Relaxed structures: Ba2N

One point defect at a time was put into Ba2N: N vacancy; Ba vacancy. The perfect cell has 36 atoms. Its lattice was held, and the atoms relaxed.

A neutral N vacancy in Ba2N (R-3m), 36-atom cell, relaxed in PBEsol (VASP):
{"group": "C2/m", "cell": {"a": 18.762, "b": 11.761, "c": 13.581, "beta": 127.1}, "sites": [["Ba", "4i", 0.098, 0.5, 0.1662], ["Ba", "4i", 0.1001, 0.5, 0.6665], ["Ba", "4i", 0.1006, 0, 0.9055], ["Ba", "4i", 0.1014, 0, 0.4191], ["Ba", "8j", 0.0977, 0.335, 0.4154], ["Ba", "8j", 0.099, 0.1666, 0.6639], ["Ba", "8j", 0.1016, 0.3339, 0.9179], ["Ba", "8j", 0.102, 0.1779, 0.1743], ["N", "2c", 0, 0, 0.5], ["N", "4g", 0, 0.33, 0], ["N", "4h", 0, 0.3344, 0.5], ["N", "4i", 0.0029, 0.5, 0.7545], ["N", "8j", 0.0007, 0.1653, 0.249]]}

A neutral Ba vacancy in Ba2N (R-3m), 36-atom cell, relaxed in PBEsol (VASP):
35
Lattice="-7.841 2.2635 -7.4821 1.9602 7.9222 7.4821 3.9205 9.054 -7.4821" pbc="T T T"
Ba -0.135 11.239 -9.084
Ba -2.009 7.874 -8.906
Ba -3.987 11.3 -8.906
Ba -1.92 14.694 -8.915
N -5.579 5.503 -7.685
N 1.651 12.27 -7.726
N -0.033 8.989 -7.452
N 3.9 9.07 -7.454
N -2.033 12.453 -7.452
N 0.004 15.819 -7.454
N -3.936 9.045 -7.424
Ba -5.884 3.513 -6.028
Ba -4.025 6.73 -6.004
Ba -1.982 10.173 -6.001
Ba 1.958 10.31 -6.044
Ba 0.107 13.517 -6.044
Ba -1.921 16.999 -5.97
Ba 0.007 6.8 -5.947
Ba -3.909 13.582 -5.947
Ba 0.003 9.17 -1.573
Ba -1.858 12.393 -1.573
Ba 0 2.347 -1.37
Ba -1.888 5.617 -1.37
Ba -3.891 9.071 -1.423
Ba 2.024 12.486 -1.437
Ba 3.924 15.889 -1.433
Ba 1.882 5.614 -1.345
N 0.016 7.13 -0.203
N -1.995 10.165 0.043
N 1.997 10.252 0.028
N 0.076 13.579 0.028
N 3.965 13.607 0.02
Ba -1.86 7.86 1.455
Ba 1.856 7.862 1.478
Ba -0.008 11.313 1.477
